Relaxed structures: SnTe

The crystal structure of SnTe was changed from Cmcm to NiAs type or rocksalt. The composition was held, and the atoms and the lattice relaxed within each structure's symmetry.

SnTe (Cmcm), unstable to distortion according to a learned potential, relaxed in optB88-vdW (CP2K):
{"group": "Cmcm", "cell": {"a": 4.598, "b": 12.869, "c": 4.685}, "sites": [["Sn", "4c", 0, 0.1367, 0.25], ["Te", "4c", 0, 0.3674, 0.25]]}

SnTe (P63/mmc), relaxed in rev-vdW-DF2 (VASP):
{"group": "P6_3/mmc", "cell": {"a": 4.382, "c": 7.886}, "sites": [["Sn", "2a", 0, 0, 0], ["Te", "2c", "1/3", "2/3", 0.25]]}

SnTe (P63/mmc), relaxed in optB88-vdW (CP2K):
{"group": "P6_3/mmc", "cell": {"a": 4.487, "c": 8.017}, "sites": [["Sn", "2a", 0, 0, 0], ["Te", "2c", "1/3", "2/3", 0.25]]}
